Relaxed structures: ScGa2AlO6

One point defect at a time was put into ScGa2AlO6: O vacancy (site 1 of 2); Sc vacancy. The perfect cell has 40 atoms. Its lattice was held, and the atoms relaxed.

A neutral O vacancy (site 1 of 2) in ScGa2AlO6 (R3), 40-atom cell, relaxed in PBE (VASP):
39
Lattice="-5.076 2.9306 -4.5908 0 5.8612 4.5908 5.076 2.9306 -4.5908" pbc="T T T"
Ga -0.054 5.829 -7.208
O 0.775 4.443 -5.782
O -1.601 5.907 -5.772
O 0.869 7.23 -5.756
Ga -2.532 4.385 -5.025
Ga 2.572 4.376 -4.951
Ga 0.025 8.822 -4.98
Sc 0.021 5.857 -4.292
O -3.36 3.117 -3.4
O 1.775 3.141 -3.385
O 4.038 4.368 -3.371
O 1.83 5.703 -3.356
O 1.506 8.735 -3.424
O -0.715 10.064 -3.389
O -1.06 4.361 -3.338
O -3.196 5.714 -3.278
O -0.774 7.484 -3.328
Ga 2.542 7.326 -2.555
Ga -2.549 7.388 -2.573
Ga 0.043 2.952 -2.531
Al -2.601 4.266 -2.164
Al 2.551 4.41 -2.091
Al 0.029 8.795 -2.106
O 0.861 4.29 -1.178
O 0.958 7.391 -1.213
O 0.768 1.529 -1.123
O -1.628 3.032 -1.122
O 3.306 5.873 -1.134
O -4.067 7.368 -1.142
O -1.637 8.67 -1.133
O 3.412 8.687 -1.144
Ga -0.325 5.872 -0.867
Sc 2.454 7.269 0.315
Sc 0.026 3.008 0.376
Sc -2.469 7.341 0.399
O -0.802 4.584 1.29
O 1.506 5.832 1.302
O -0.713 7.242 1.326
Al 0 5.881 2.46

A neutral Sc vacancy in ScGa2AlO6 (R3), 40-atom cell, spin-polarized, relaxed in PBE (VASP):
{"group": "R3", "cell": {"a": 10.152, "c": 13.772}, "sites": [["Al", "3a", 0, 0, 0.8492], ["Al", "9b", 0.1666, 0.3353, 0.1828], ["Ga", "3a", 0, 0, 0.1739], ["Ga", "3a", 0, 0, 0.6391], ["Ga", "9b", 0.1657, 0.3363, 0.4788], ["Ga", "9b", 0.17, 0.3453, 0.9723], ["O", "9b", 0.005, 0.6614, 0.2495], ["O", "9b", 0.0074, 0.1768, 0.5778], ["O", "9b", 0.01, 0.1703, 0.2446], ["O", "9b", 0.0229, 0.8399, 0.0914], ["O", "9b", 0.0242, 0.3412, 0.0847], ["O", "9b", 0.1425, 0.6875, 0.0863], ["O", "9b", 0.1474, 0.1429, 0.7537], ["O", "9b", 0.1707, 0.4945, 0.5812], ["Sc", "9b", 0.167, 0.8291, 0.6903]]}
